Relaxed structures: V4AgS8

Films of V4AgS8 with (001) faces were cut to different thicknesses. Each has the bulk's composition, and bare surfaces. Indices refer to the conventional cell of the ordered crystal (F-43m). The in-plane lattice was held at the bulk's, and all atoms relaxed.

V4AgS8 (started in I-4m2), relaxed in PBEsol:
{"group": "F-43m", "cell": {"a": 9.573}, "sites": [["Ag", "4a", 0, 0, 0], ["S", "16e", 0.1288, 0.1288, 0.6288], ["S", "16e", 0.1419, 0.1419, 0.1419], ["V", "16e", 0.1072, 0.1072, 0.3928]]}

V4AgS8 (I-4m2), relaxed in r2SCAN+D3(BJ):
{"group": "I-4m2", "cell": {"a": 6.828, "c": 9.647}, "sites": [["Ag", "2a", 0, 0, 0], ["S", "8i", 0, 0.2542, 0.373], ["S", "8i", 0, 0.2825, 0.8589], ["V", "8i", 0, 0.2174, 0.609]]}

The (001) surface of V4AgS8 (I-4m2), 4.8 Å film, spin-polarized, relaxed in r2SCAN:
13
Lattice="6.8777 0 0 0 6.8777 0 0 0 15.7169" pbc="T T F"
S 3.439 1.511 6.322
S 3.439 5.367 6.322
S 0 1.573 6.523
S 0 5.304 6.523
V 1.825 0 6.962
V 5.053 0 6.962
Ag 3.439 3.439 7.858
V 0 1.825 8.755
V 0 5.053 8.755
S 1.573 0 9.194
S 5.304 0 9.194
S 1.511 3.439 9.395
S 5.367 3.439 9.395

The (001) surface of V4AgS8 (I-4m2), 4.8 Å film, spin-polarized, relaxed in PBEsol:
13
Lattice="6.7689 0 0 0 6.7689 0 0 0 15.7169" pbc="T T F"
S 3.384 1.5 6.313
S 3.384 5.269 6.313
S 0 1.555 6.516
S 0 5.214 6.516
V 1.788 0 6.985
V 4.981 0 6.985
Ag 3.384 3.384 7.858
V 0 1.788 8.732
V 0 4.981 8.732
S 1.555 0 9.201
S 5.214 0 9.201
S 1.5 3.384 9.404
S 5.269 3.384 9.404

The (001) surface of V4AgS8 (I-4m2), 4.8 Å film, spin-polarized, relaxed in r2SCAN+D3(BJ):
13
Lattice="6.8258 0 0 0 6.8258 0 0 0 15.7169" pbc="T T F"
S 3.413 1.509 6.294
S 3.413 5.317 6.294
S 0 1.582 6.526
S 0 5.244 6.526
V 1.804 0 6.954
V 5.022 0 6.954
Ag 3.413 3.413 7.858
V 0 1.804 8.763
V 0 5.022 8.763
S 1.582 0 9.19
S 5.244 0 9.19
S 1.509 3.413 9.423
S 5.317 3.413 9.423

The (001) surface of V4AgS8 (I-4m2), 9.6 Å film, spin-polarized, relaxed in r2SCAN:
26
Lattice="6.8777 0 0 0 6.8777 0 0 0 20.5034" pbc="T T F"
S 3.439 1.375 6.06
S 3.439 5.502 6.06
S 0 1.592 6.601
S 0 5.286 6.601
V 1.73 0 6.926
V 5.148 0 6.926
Ag 3.439 3.439 7.254
V 0 1.876 8.989
V 0 5.002 8.989
S 1.659 0 9.104
S 5.219 0 9.104
S 1.709 3.439 9.092
S 5.169 3.439 9.092
S 0 1.73 11.412
S 3.439 1.78 11.399
S 0 5.148 11.412
S 3.439 5.098 11.399
V 1.563 3.439 11.515
V 5.315 3.439 11.515
Ag 0 0 13.25
V 3.439 1.709 13.577
V 3.439 5.168 13.577
S 1.847 3.439 13.902
S 5.031 3.439 13.902
S 2.063 0 14.444
S 4.814 0 14.444

The (001) surface of V4AgS8 (I-4m2), 9.6 Å film, spin-polarized, relaxed in PBEsol:
26
Lattice="6.7689 0 0 0 6.7689 0 0 0 20.5034" pbc="T T F"
S 3.384 1.276 6.308
S 3.384 5.493 6.308
S 0 1.657 6.793
S 0 5.112 6.793
V 1.56 0 7.157
V 5.209 0 7.157
Ag 3.384 3.384 7.259
S 1.681 3.384 9.028
S 5.088 3.384 9.028
V 0 1.879 9.212
V 0 4.89 9.212
S 1.602 0 9.307
S 5.167 0 9.307
S 3.384 1.782 11.196
S 3.384 4.987 11.196
V 1.505 3.384 11.292
V 5.264 3.384 11.292
S 0 1.703 11.475
S 0 5.065 11.475
Ag 0 0 13.244
V 3.384 1.824 13.347
V 3.384 4.944 13.347
S 1.728 3.384 13.71
S 5.041 3.384 13.71
S 2.108 0 14.196
S 4.66 0 14.196

The (001) surface of V4AgS8 (I-4m2), 9.6 Å film, spin-polarized, relaxed in r2SCAN+D3(BJ):
26
Lattice="6.8258 0 0 0 6.8258 0 0 0 20.5034" pbc="T T F"
S 3.413 1.376 6.053
S 3.413 5.45 6.053
S 0 1.596 6.606
S 0 5.23 6.606
V 1.718 0 6.932
V 5.108 0 6.932
Ag 3.413 3.413 7.274
V 0 1.855 8.992
V 0 4.971 8.992
S 1.662 0 9.11
S 5.164 0 9.11
S 1.703 3.413 9.098
S 5.123 3.413 9.098
S 0 1.71 11.405
S 3.413 1.751 11.393
S 0 5.116 11.405
S 3.413 5.075 11.393
V 1.558 3.413 11.511
V 5.268 3.413 11.511
Ag 0 0 13.229
V 3.413 1.695 13.572
V 3.413 5.131 13.572
S 1.817 3.413 13.898
S 5.009 3.413 13.898
S 2.037 0 14.451
S 4.789 0 14.451

The (001) surface of V4AgS8 (I-4m2), 14.4 Å film, spin-polarized, relaxed in r2SCAN:
39
Lattice="6.8777 0 0 0 6.8777 0 0 0 25.2898" pbc="T T F"
S 3.439 1.367 6.02
S 3.439 5.511 6.02
S 0 1.65 6.357
S 0 5.228 6.357
V 1.624 0 6.743
V 5.254 0 6.743
Ag 3.439 3.439 7.257
V 0 1.802 8.756
V 0 5.075 8.756
S 1.658 0 8.925
S 5.219 0 8.925
S 1.676 3.439 9.036
S 5.202 3.439 9.036
S 0 1.936 11.188
S 0 4.942 11.188
S 3.439 1.686 11.432
S 3.439 5.191 11.432
V 1.913 3.439 11.543
V 4.965 3.439 11.543
Ag 0 0 12.645
V 3.439 1.913 13.747
V 3.439 4.965 13.747
S 1.686 3.439 13.858
S 5.191 3.439 13.858
S 1.936 0 14.102
S 4.942 0 14.102
S 3.439 1.676 16.254
S 3.439 5.202 16.254
S 0 1.658 16.365
S 0 5.219 16.365
V 1.802 0 16.533
V 5.075 0 16.533
Ag 3.439 3.439 18.033
V 0 1.624 18.547
V 0 5.254 18.547
S 1.65 0 18.933
S 5.228 0 18.933
S 1.367 3.439 19.269
S 5.511 3.439 19.269

The (001) surface of V4AgS8 (I-4m2), 14.4 Å film, spin-polarized, relaxed in PBEsol:
39
Lattice="6.7689 0 0 0 6.7689 0 0 0 25.2898" pbc="T T F"
S 3.384 1.335 6.213
S 3.384 5.434 6.213
S 0 1.644 6.574
S 0 5.125 6.574
V 1.591 0 6.98
V 5.178 0 6.98
Ag 3.384 3.384 7.407
V 0 1.79 8.925
V 0 4.978 8.925
S 1.612 0 9.16
S 5.157 0 9.16
S 1.674 3.384 9.169
S 5.095 3.384 9.169
S 0 1.968 11.31
S 0 4.801 11.31
S 3.384 1.619 11.421
S 3.384 5.15 11.421
V 1.97 3.384 11.625
V 4.799 3.384 11.625
Ag 0 0 12.645
V 3.384 1.97 13.664
V 3.384 4.799 13.664
S 1.619 3.384 13.869
S 5.15 3.384 13.869
S 1.968 0 13.98
S 4.801 0 13.98
S 0 1.612 16.13
S 3.384 1.674 16.121
S 3.384 5.095 16.121
S 0 5.157 16.13
V 1.79 0 16.365
V 4.978 0 16.365
Ag 3.384 3.384 17.883
V 0 1.591 18.31
V 0 5.178 18.31
S 1.644 0 18.716
S 5.125 0 18.716
S 1.335 3.384 19.077
S 5.434 3.384 19.077

The (001) surface of V4AgS8 (I-4m2), 14.4 Å film, spin-polarized, relaxed in r2SCAN+D3(BJ):
39
Lattice="6.8258 0 0 0 6.8258 0 0 0 25.2898" pbc="T T F"
S 3.413 1.366 6.021
S 3.413 5.46 6.021
S 0 1.651 6.385
S 0 5.174 6.385
V 1.614 0 6.766
V 5.212 0 6.766
Ag 3.413 3.413 7.287
V 0 1.772 8.781
V 0 5.054 8.781
S 1.669 0 8.951
S 5.157 0 8.951
S 1.67 3.413 9.06
S 5.156 3.413 9.06
S 0 1.916 11.196
S 0 4.909 11.196
S 3.413 1.657 11.432
S 3.413 5.169 11.432
V 1.901 3.413 11.548
V 4.925 3.413 11.548
Ag 0 0 12.645
V 3.413 1.901 13.742
V 3.413 4.925 13.742
S 1.657 3.413 13.858
S 5.169 3.413 13.858
S 1.916 0 14.094
S 4.909 0 14.094
S 3.413 1.67 16.23
S 3.413 5.156 16.23
S 0 1.669 16.338
S 0 5.157 16.338
V 1.772 0 16.509
V 5.054 0 16.509
Ag 3.413 3.413 18.003
V 0 1.614 18.524
V 0 5.212 18.524
S 1.651 0 18.905
S 5.174 0 18.905
S 1.366 3.413 19.268
S 5.46 3.413 19.268
